Relaxed structures: Ga3Al2P2Sb3

In Ga3Al2P2Sb3, every Sb atom was replaced by N or Bi. Each began in the structure of Ga3Al2P2Sb3, and the atoms and the lattice relaxed within its symmetry.

Ga3Al2P2Sb3 (R3m), relaxed in r2SCAN:
{"group": "R3m", "cell": {"a": 4.156, "c": 51.011}, "sites": [["Al", "3a", 0, 0, 0.1978], ["Al", "3a", 0, 0, 0.8046], ["Ga", "3a", 0, 0, 0.4], ["Ga", "3a", 0, 0, 0.6026], ["Ga", "3a", 0, 0, 0.9956], ["P", "3a", 0, 0, 0.6488], ["P", "3a", 0, 0, 0.8513], ["Sb", "3a", 0, 0, 0.0477], ["Sb", "3a", 0, 0, 0.2501], ["Sb", "3a", 0, 0, 0.4516]]}

Ga3Al2P2Sb3 (R3m), relaxed in PBEsol:
{"group": "R3m", "cell": {"a": 4.143, "c": 50.864}, "sites": [["Al", "3a", 0, 0, 0.1952], ["Al", "3a", 0, 0, 0.8022], ["Ga", "3a", 0, 0, 0.0046], ["Ga", "3a", 0, 0, 0.3973], ["Ga", "3a", 0, 0, 0.6001], ["P", "3a", 0, 0, 0.1485], ["P", "3a", 0, 0, 0.3511], ["Sb", "3a", 0, 0, 0.5485], ["Sb", "3a", 0, 0, 0.7499], ["Sb", "3a", 0, 0, 0.9525]]}

Ga3Al2P2N3 (R3m), relaxed in r2SCAN:
{"group": "R3m", "cell": {"a": 3.42, "c": 42.781}, "sites": [["Al", "3a", 0, 0, 0.2079], ["Al", "3a", 0, 0, 0.795], ["Ga", "3a", 0, 0, 0.4037], ["Ga", "3a", 0, 0, 0.5993], ["Ga", "3a", 0, 0, 0.9917], ["N", "3a", 0, 0, 0.5535], ["N", "3a", 0, 0, 0.7509], ["N", "3a", 0, 0, 0.9461], ["P", "3a", 0, 0, 0.1531], ["P", "3a", 0, 0, 0.349]]}

Ga3Al2P2N3 (R3m), relaxed in PBEsol:
{"group": "R3m", "cell": {"a": 3.409, "c": 42.919}, "sites": [["Al", "3a", 0, 0, 0.2082], ["Al", "3a", 0, 0, 0.7947], ["Ga", "3a", 0, 0, 0.4037], ["Ga", "3a", 0, 0, 0.5994], ["Ga", "3a", 0, 0, 0.9914], ["N", "3a", 0, 0, 0.5535], ["N", "3a", 0, 0, 0.7506], ["N", "3a", 0, 0, 0.946], ["P", "3a", 0, 0, 0.1534], ["P", "3a", 0, 0, 0.3491]]}

Ga3Al2P2Bi3 (R3m), relaxed in PBEsol:
{"group": "R3m", "cell": {"a": 4.22, "c": 52.155}, "sites": [["Al", "3a", 0, 0, 0.1971], ["Al", "3a", 0, 0, 0.8064], ["Bi", "3a", 0, 0, 0.0467], ["Bi", "3a", 0, 0, 0.2497], ["Bi", "3a", 0, 0, 0.4521], ["Ga", "3a", 0, 0, 0.4003], ["Ga", "3a", 0, 0, 0.6034], ["Ga", "3a", 0, 0, 0.9939], ["P", "3a", 0, 0, 0.6485], ["P", "3a", 0, 0, 0.8519]]}

Ga3Al2P2Bi3 (R3m), held on the lattice of Ga3Al2P2Sb3, relaxed in r2SCAN:
{"group": "R3m", "cell": {"a": 4.156, "c": 51.012}, "sites": [["Al", "3a", 0, 0, 0.1971], ["Al", "3a", 0, 0, 0.8061], ["Bi", "3a", 0, 0, 0.0468], ["Bi", "3a", 0, 0, 0.2497], ["Bi", "3a", 0, 0, 0.4521], ["Ga", "3a", 0, 0, 0.4002], ["Ga", "3a", 0, 0, 0.6033], ["Ga", "3a", 0, 0, 0.9941], ["P", "3a", 0, 0, 0.6487], ["P", "3a", 0, 0, 0.852]]}

Ga3Al2P2Bi3 (R3m), held on the lattice of Ga3Al2P2Sb3, relaxed in PBEsol:
{"group": "R3m", "cell": {"a": 4.142, "c": 50.864}, "sites": [["Al", "3a", 0, 0, 0.1968], ["Al", "3a", 0, 0, 0.8065], ["Bi", "3a", 0, 0, 0.0465], ["Bi", "3a", 0, 0, 0.2495], ["Bi", "3a", 0, 0, 0.4521], ["Ga", "3a", 0, 0, 0.4002], ["Ga", "3a", 0, 0, 0.6033], ["Ga", "3a", 0, 0, 0.9938], ["P", "3a", 0, 0, 0.6489], ["P", "3a", 0, 0, 0.8524]]}
